Relaxed structures: TiTa2Nb2Ru5

Hydrostatic pressure was applied to TiTa2Nb2Ru5. The atoms and the lattice relaxed at each pressure.

TiTa2Nb2Ru5 (P4/mmm), at 2.5 GPa, relaxed in r2SCAN (VASP):
{"group": "P4/mmm", "cell": {"a": 3.054, "c": 16.523}, "sites": [["Nb", "2h", 0.5, 0.5, 0.1028], ["Ru", "1a", 0, 0, 0], ["Ru", "2g", 0, 0, 0.213], ["Ru", "2g", 0, 0, 0.4071], ["Ta", "2h", 0.5, 0.5, 0.3069], ["Ti", "1d", 0.5, 0.5, 0.5]]}

TiTa2Nb2Ru5 (P4/mmm), at 2.5 GPa, relaxed in PBE (VASP):
{"group": "P4/mmm", "cell": {"a": 3.061, "c": 16.61}, "sites": [["Nb", "2h", 0.5, 0.5, 0.1026], ["Ru", "1a", 0, 0, 0], ["Ru", "2g", 0, 0, 0.2118], ["Ru", "2g", 0, 0, 0.4074], ["Ta", "2h", 0.5, 0.5, 0.3069], ["Ti", "1d", 0.5, 0.5, 0.5]]}

TiTa2Nb2Ru5 (P4/mmm), at 5 GPa, relaxed in r2SCAN (VASP):
{"group": "P4/mmm", "cell": {"a": 3.045, "c": 16.462}, "sites": [["Nb", "2h", 0.5, 0.5, 0.1028], ["Ru", "1a", 0, 0, 0], ["Ru", "2g", 0, 0, 0.2125], ["Ru", "2g", 0, 0, 0.4072], ["Ta", "2h", 0.5, 0.5, 0.3069], ["Ti", "1d", 0.5, 0.5, 0.5]]}

TiTa2Nb2Ru5 (P4/mmm), at 5 GPa, relaxed in PBE (VASP):
{"group": "P4/mmm", "cell": {"a": 3.051, "c": 16.549}, "sites": [["Nb", "2h", 0.5, 0.5, 0.1026], ["Ru", "1a", 0, 0, 0], ["Ru", "2g", 0, 0, 0.2113], ["Ru", "2g", 0, 0, 0.4075], ["Ta", "2h", 0.5, 0.5, 0.3068], ["Ti", "1d", 0.5, 0.5, 0.5]]}

TiTa2Nb2Ru5 (P4/mmm), at 7.5 GPa, relaxed in r2SCAN (VASP):
{"group": "P4/mmm", "cell": {"a": 3.036, "c": 16.403}, "sites": [["Nb", "2h", 0.5, 0.5, 0.1027], ["Ru", "1a", 0, 0, 0], ["Ru", "2g", 0, 0, 0.212], ["Ru", "2g", 0, 0, 0.4073], ["Ta", "2h", 0.5, 0.5, 0.3068], ["Ti", "1d", 0.5, 0.5, 0.5]]}

TiTa2Nb2Ru5 (P4/mmm), at 7.5 GPa, relaxed in PBE (VASP):
{"group": "P4/mmm", "cell": {"a": 3.042, "c": 16.489}, "sites": [["Nb", "2h", 0.5, 0.5, 0.1025], ["Ru", "1a", 0, 0, 0], ["Ru", "2g", 0, 0, 0.2108], ["Ru", "2g", 0, 0, 0.4076], ["Ta", "2h", 0.5, 0.5, 0.3067], ["Ti", "1d", 0.5, 0.5, 0.5]]}
